Relaxed structures: BiSbTe3

One point defect at a time was put into BiSbTe3: Bi-on-Sb antisite (site 3 of 3); Te vacancy (site 9 of 9); Bi vacancy (site 1 of 3). The perfect cell has 30 atoms. Its lattice was held, and the atoms relaxed.

BiSbTe3 (P1), relaxed in PBE+D3(BJ) (VASP):
30
Lattice="0 -8.654 0 10.1 -2.1635 0.0571 1.3212 2.1635 11.1766" pbc="T T T"
Te 3.864 -6.493 0.705
Te 3.864 -2.166 0.705
Bi 8.267 -8.653 1.527
Bi 8.267 -4.326 1.527
Bi 2.304 -8.654 2.221
Bi 2.304 -4.327 2.221
Te 6.649 -6.488 2.984
Te 6.649 -2.161 2.984
Te 0.462 -6.49 3.738
Te 0.462 -2.163 3.738
Te 4.253 -4.33 4.63
Te 4.253 -0.003 4.63
Bi 8.692 -6.49 5.289
Bi 8.692 -2.163 5.289
Sb 2.684 -6.491 6.013
Sb 2.684 -2.164 6.013
Te 7.141 -8.652 6.794
Te 7.141 -4.325 6.794
Te 0.898 -4.327 7.466
Te 0.898 0 7.466
Te 4.651 -6.494 8.265
Te 4.651 -2.167 8.265
Sb 9.188 -8.653 8.959
Sb 9.188 -4.326 8.959
Sb 3.14 -4.328 9.69
Sb 3.14 -0.001 9.69
Te 7.629 -6.487 10.333
Te 7.629 -2.16 10.333
Te 1.347 -6.492 11.144
Te 1.347 -2.165 11.144

A neutral Bi-on-Sb antisite (site 3 of 3) in BiSbTe3 (P1), 30-atom cell, relaxed in PBE+D3(BJ) (VASP):
30
Lattice="0 -8.654 0 10.1 -2.1635 0.0571 1.3212 2.1635 11.1766" pbc="T T T"
Te 3.864 -6.488 0.717
Te 3.86 -2.171 0.705
Bi 8.263 -8.649 1.511
Bi 8.277 -4.33 1.522
Bi 2.303 -8.662 2.216
Bi 2.293 -4.321 2.216
Te 6.651 -6.487 2.985
Te 6.67 -2.162 2.964
Te 0.442 -6.492 3.721
Te 0.46 -2.162 3.742
Te 4.279 -4.274 4.586
Te 4.282 -0.058 4.59
Bi 8.689 -6.489 5.295
Bi 8.689 -2.164 5.292
Bi 2.692 -6.49 6.013
Sb 2.701 -2.166 5.999
Te 7.136 -8.651 6.794
Te 7.126 -4.325 6.792
Te 10.98 -6.467 7.543
Te 10.975 -2.185 7.54
Te 4.69 -6.494 8.328
Te 4.655 -2.166 8.265
Sb 9.191 -8.654 8.955
Sb 9.147 -4.326 8.979
Sb 3.149 -4.326 9.702
Sb 3.143 -0.002 9.695
Te 7.62 -6.496 10.347
Te 7.618 -2.152 10.343
Te 1.347 -6.492 11.137
Te 1.346 -2.165 11.133

A neutral Te vacancy (site 9 of 9) in BiSbTe3 (P1), 30-atom cell, relaxed in PBE+D3(BJ) (VASP):
29
Lattice="0 -8.654 0 10.1 -2.1635 0.0571 1.3212 2.1635 11.1766" pbc="T T T"
Te 10.038 -10.783 0.101
Te 3.875 -6.495 0.734
Te 3.859 -2.187 0.707
Bi 8.364 -4.287 1.488
Bi 8.192 -8.373 1.79
Bi 2.357 -8.668 2.208
Bi 2.308 -4.358 2.235
Te 6.685 -2.138 2.97
Te 0.47 -6.535 3.758
Te 0.475 -2.178 3.76
Te 4.282 -4.39 4.61
Te 4.299 0.017 4.607
Bi 8.611 -6.566 4.993
Bi 8.648 -2.222 5.313
Sb 2.708 -6.51 6.022
Sb 2.743 -2.16 5.998
Te 7.134 -4.432 6.744
Te 7.17 -8.633 6.758
Te 0.893 -4.323 7.424
Te 0.905 -0.018 7.47
Te 4.638 -6.518 8.288
Te 4.649 -2.142 8.279
Sb 9.192 -8.623 8.948
Sb 9.152 -4.363 8.947
Sb 3.114 -4.293 9.602
Sb 3.053 0.041 9.735
Te 7.663 -2.159 10.349
Te 7.668 -6.473 10.42
Te 1.336 -2.205 11.144

A neutral Bi vacancy (site 1 of 3) in BiSbTe3 (P1), 30-atom cell, relaxed in PBE+D3(BJ) (VASP):
29
Lattice="0 -8.654 0 10.1 -2.1635 0.0571 1.3212 2.1635 11.1766" pbc="T T T"
Te 3.864 -6.456 0.769
Te 4.062 -2.183 0.914
Bi 8.236 -8.663 1.458
Bi 8.268 -4.338 1.489
Bi 2.287 -8.628 2.294
Bi 2.117 -4.339 2.399
Te 6.298 -2.172 2.697
Te 6.653 -6.497 2.994
Te 0.453 -2.082 3.839
Te 10.55 -8.722 3.881
Te 4.273 -4.354 4.648
Te 4.291 0.021 4.687
Bi 8.613 -6.48 5.374
Sb 2.706 -6.467 6.002
Sb 2.701 -2.192 5.987
Te 7.233 -4.155 6.703
Te 7.244 -0.165 6.716
Te 0.918 -4.327 7.495
Te 0.966 0.004 7.497
Te 4.759 -6.508 8.217
Te 4.706 -2.16 8.266
Sb 9.121 -8.647 8.911
Sb 9.128 -4.319 8.868
Sb 3.088 0.013 9.505
Sb 3.264 -4.361 9.695
Te 7.603 -6.457 10.307
Te 7.627 -2.186 10.326
Te 1.378 -6.494 11.171
Te 1.339 -2.171 11.168
